Relaxed structures: Hf3Zr2C5

In Hf3Zr2C5, one Hf atom in 9 (site 2 of 2) was replaced by Sc or Nb. All runs used one cell of 30 atoms, in which the atoms and the lattice relaxed.

Hf3Zr2C5 (C2/m), relaxed in PBE (Quantum ESPRESSO):
{"group": "C2/m", "cell": {"a": 5.723, "b": 3.305, "c": 13.631, "beta": 98.0}, "sites": [["C", "2a", 0, 0, 0], ["C", "4i", 0.0991, 0.5, 0.7975], ["C", "4i", 0.1997, 0, 0.5993], ["Hf", "2d", 0, 0.5, 0.5], ["Hf", "4i", 0.1004, 0, 0.3014], ["Zr", "4i", 0.2003, 0.5, 0.1011]]}

Sc substituting for Hf (site 2 of 2) in Hf3Zr2C5 (C2/m), 1 in 9, relaxed in PBE (Quantum ESPRESSO):
{"group": "C2/m", "cell": {"a": 5.728, "b": 9.914, "c": 13.631, "beta": 98.07}, "sites": [["C", "2b", 0, 0.5, 0], ["C", "4g", 0, 0.1666, 0], ["C", "4i", 0.0992, 0, 0.7975], ["C", "4i", 0.1968, 0.5, 0.6003], ["C", "8j", 0.0993, 0.3333, 0.7979], ["C", "8j", 0.2017, 0.1683, 0.6003], ["Hf", "4h", 0, 0.3333, 0.5], ["Hf", "4i", 0.1016, 0.5, 0.3022], ["Hf", "8j", 0.1003, 0.1662, 0.3022], ["Sc", "2c", 0, 0, 0.5], ["Zr", "4i", 0.2008, 0, 0.1012], ["Zr", "8j", 0.2002, 0.3332, 0.1013]]}

Nb substituting for Hf (site 2 of 2) in Hf3Zr2C5 (C2/m), 1 in 9, relaxed in PBE (Quantum ESPRESSO):
{"group": "C2/m", "cell": {"a": 5.706, "b": 9.89, "c": 13.592, "beta": 98.03}, "sites": [["C", "2b", 0, 0.5, 0], ["C", "4g", 0, 0.1666, 0], ["C", "4i", 0.0988, 0, 0.7962], ["C", "4i", 0.2036, 0.5, 0.5972], ["C", "8j", 0.0987, 0.3333, 0.7963], ["C", "8j", 0.1967, 0.1644, 0.5972], ["Hf", "4h", 0, 0.3333, 0.5], ["Hf", "4i", 0.1008, 0.5, 0.3018], ["Hf", "8j", 0.1006, 0.1666, 0.3018], ["Nb", "2c", 0, 0, 0.5], ["Zr", "4i", 0.2002, 0, 0.1012], ["Zr", "8j", 0.2005, 0.3334, 0.1012]]}
